Crystal record: YMoNi11 (Imm2)

The starting structure is that of YCrFe11 (Imm2), with Fe replaced by Ni, and Cr replaced by Mo.

VASP relaxed the atoms and the lattice in PBE, with PBE PAW potentials (Ni_pv, Y_sv, Mo_pv), a 520 eV cutoff, Gaussian smearing of 0.1 eV and 6×6×6 k-points along the computed cell's own vectors. The spins are collinear and spin–orbit coupling is left out, so no moment has an orbital part. An atom's moment is the part within a sphere round it, so the atoms' moments needn't add up to the cell's.

Computing times, on virtual CPUs of a shared Intel Xeon server
Method | k-points | Work | Runs | Total CPU time
PBE (VASP) | 6×6×6 | 1 cell of 13 atoms, relaxed | 5 | 32 h
A total includes any relaxation, mostly from another method's geometry, and further runs for band edges, spin states, other properties or references, whose cells and meshes can differ.

The PBE formation energy is against the pure elements, each relaxed by the same method, and has no fitted corrections. In a test on known compounds, such values lay typically 0.05 eV per atom from measured enthalpies, and over 0.18 in one case of ten. It doesn't show whether the crystal is stable against other compounds.

Net spin moment of the 13-atom cell: PBE gives 0.00 μB
Formation energy: PBE gives −0.140 eV/atom
Volume: PBE gives 12.33 Å³ per atom

In PBE the state given has no atom with a moment of 0.1 μB or more, and no gap or one of under 0.1 eV. Its spins started with sizes of 1.5 μB on Ni. The crystal was first relaxed from a start with parallel spins, and two other patterns of signs were then tried at that geometry. Both ended with much the same moments as the first. An order that wasn't tried may lie lower. The relaxation kept the symmetry of the atoms and their starting spins. Any distortions of under 0.02 Å were then averaged out.

The crystal is orthorhombic (Imm2). Its 13-atom cell in extended XYZ format, in Å:
13
Lattice="-2.333 4.1222 4.1652 2.333 -4.1222 4.1652 2.333 4.1222 -4.1652" pbc="T T T"
Ni 2.333 1.785 0.002
Ni 0 2.337 4.167
Ni 2.333 0 1.909
Ni 0 4.122 2.263
Ni 3.507 2.046 2.066
Ni 1.159 2.046 2.066
Ni 1.174 2.076 6.231
Ni -1.174 2.076 6.231
Ni 0 0 5.378
Ni 2.333 1.208 4.161
Ni 2.333 -1.208 4.161
Y 0 0 8.262
Mo 0 0 3.085

Spin moments in μB, in the same order of atoms:
PBE: 0.00 0.00 0.00 0.00 0.00 0.00 0.00 0.00 0.00 0.00 0.00 0.00 0.00